Relaxed structures: HfZrTi2O8

In HfZrTi2O8, every O atom was replaced by S or Se. Each began in the structure of HfZrTi2O8, and the atoms and the lattice relaxed within its symmetry.

HfZrTi2O8 (Pm), unstable to distortion according to a learned potential, relaxed in PBEsol (VASP):
{"group": "Pm", "cell": {"a": 5.26, "b": 3.362, "c": 7.427, "beta": 104.06}, "sites": [["Hf", "1a", 0.9935, 0, 0.0451], ["O", "1a", 0.3046, 0, 0.7396], ["O", "1a", 0.3588, 0, 0.2408], ["O", "1a", 0.8109, 0, 0.7521], ["O", "1a", 0.8328, 0, 0.2676], ["O", "1b", 0.1394, 0.5, 0.5071], ["O", "1b", 0.1922, 0.5, 0.0109], ["O", "1b", 0.6678, 0.5, 0.4814], ["O", "1b", 0.6937, 0.5, 0.0008], ["Ti", "1a", 0.9691, 0, 0.5396], ["Ti", "1b", 0.5303, 0.5, 0.2096], ["Zr", "1b", 0.5068, 0.5, 0.7053]]}
